Computed properties of Sc3Ni2Si4 (C2/m)

Sc3Ni2Si4 was derived from Sc3Cu2Si4 (C2/m) by replacing Cu by Ni.

VASP relaxed the cell in r2SCAN, with PBE PAW potentials (Si, Sc_sv, Ni), a 500 eV cutoff, Gaussian smearing of 0.1 eV. A copy was also relaxed with PBEsol (GPAW) and the machine-learned potential SevenNet-l3i5.

Computing times, on virtual CPUs of a shared Intel Xeon server
Method | k-points | One run
r2SCAN (VASP) | 9×9×5 | not given
PBEsol (GPAW) | 9×9×5 | 5.6 min on 8 CPUs
SevenNet-l3i5 | n/a | under 1 s on 1 CPU
One run is the wall time to compute the 9-atom cell from scratch, at fixed geometry with those k-points, plus any analysis of its bands, orbitals and charges, which differs between methods.

The properties listed below are for a state with no moment on Ni. The density of states is a broadened average over interpolated bands, and can be 20% or more from the value at the Fermi level itself.

data_Sc3Ni2Si4
_symmetry_space_group_name_H-M 'C2/m'
_symmetry_Int_Tables_number 12
_cell_length_a 9.909
_cell_length_b 3.904
_cell_length_c 7.524
_cell_angle_alpha 90
_cell_angle_beta 106.68
_cell_angle_gamma 90
loop_
_atom_site_label
_atom_site_fract_x
_atom_site_fract_y
_atom_site_fract_z
Si1 0.0871 0 0.4068
Si2 0.7159 0 0.0737
Sc1 0 0 0
Sc2 0.3774 0 0.3065
Ni1 0.3099 0 0.6354

Method | Formation energy (eV/atom) | Volume per atom (Å³) | Bulk modulus (GPa) | Density of states at E_F (states/eV per atom)
r2SCAN | −0.845 | 15.49 | n/a | 0.43
PBEsol | −0.891 | 15.18 | n/a | 0.48
SevenNet-l3i5 | −0.848 | 15.52 | 128 | n/a

It has no band gap in r2SCAN, and the states at the Fermi level are mainly Sc d and Ni d.

At 0 K, SevenNet-l3i5 finds no imaginary vibration in a supercell of 72 atoms.